Relaxed structures: TiTaAl6

In TiTaAl6, one Al atom in 24 (site 3 of 3) was replaced by In or Sn. All runs used one cell of 32 atoms, in which the atoms and the lattice relaxed.

In substituting for Al (site 3 of 3) in TiTaAl6 (Cmmm), 1 in 24, relaxed in r2SCAN (VASP):
{"group": "Fmmm", "cell": {"a": 10.863, "b": 10.886, "c": 17.169}, "sites": [["Al", "4a", 0, 0, 0], ["Al", "8c", 0, 0.25, 0.25], ["Al", "8d", 0.25, 0, 0.25], ["Al", "8e", 0.25, 0.25, 0], ["Al", "32p", 0.1249, 0.1244, 0.1255], ["Al", "32p", 0.1271, 0.127, 0.3733], ["In", "4b", 0, 0, 0.5], ["Ta", "8h", 0, 0.2447, 0], ["Ta", "8i", 0, 0, 0.2507], ["Ti", "8f", 0.25, 0.25, 0.25], ["Ti", "8g", 0.2452, 0, 0]]}

In substituting for Al (site 3 of 3) in TiTaAl6 (Cmmm), 1 in 24, relaxed in PBEsol (VASP):
{"group": "Fmmm", "cell": {"a": 10.846, "b": 10.87, "c": 17.161}, "sites": [["Al", "4a", 0, 0, 0], ["Al", "8c", 0, 0.25, 0.25], ["Al", "8d", 0.25, 0, 0.25], ["Al", "8e", 0.25, 0.25, 0], ["Al", "32p", 0.125, 0.1244, 0.1254], ["Al", "32p", 0.127, 0.1269, 0.3734], ["In", "4b", 0, 0, 0.5], ["Ta", "8h", 0, 0.2448, 0], ["Ta", "8i", 0, 0, 0.2506], ["Ti", "8f", 0.25, 0.25, 0.25], ["Ti", "8g", 0.2452, 0, 0]]}

Sn substituting for Al (site 3 of 3) in TiTaAl6 (Cmmm), 1 in 24, relaxed in r2SCAN (VASP):
{"group": "Fmmm", "cell": {"a": 10.859, "b": 10.887, "c": 17.167}, "sites": [["Al", "4a", 0, 0, 0], ["Al", "8c", 0, 0.25, 0.25], ["Al", "8d", 0.25, 0, 0.25], ["Al", "8e", 0.25, 0.25, 0], ["Al", "32p", 0.1249, 0.1242, 0.1253], ["Al", "32p", 0.1274, 0.1273, 0.3723], ["Sn", "4b", 0, 0, 0.5], ["Ta", "8h", 0, 0.2465, 0], ["Ta", "8i", 0, 0, 0.2503], ["Ti", "8f", 0.25, 0.25, 0.25], ["Ti", "8g", 0.2475, 0, 0]]}

Sn substituting for Al (site 3 of 3) in TiTaAl6 (Cmmm), 1 in 24, relaxed in PBEsol (VASP):
{"group": "Fmmm", "cell": {"a": 10.843, "b": 10.871, "c": 17.163}, "sites": [["Al", "4a", 0, 0, 0], ["Al", "8c", 0, 0.25, 0.25], ["Al", "8d", 0.25, 0, 0.25], ["Al", "8e", 0.25, 0.25, 0], ["Al", "32p", 0.125, 0.1243, 0.1253], ["Al", "32p", 0.1274, 0.1272, 0.3723], ["Sn", "4b", 0, 0, 0.5], ["Ta", "8h", 0, 0.2466, 0], ["Ta", "8i", 0, 0, 0.2503], ["Ti", "8f", 0.25, 0.25, 0.25], ["Ti", "8g", 0.2476, 0, 0]]}
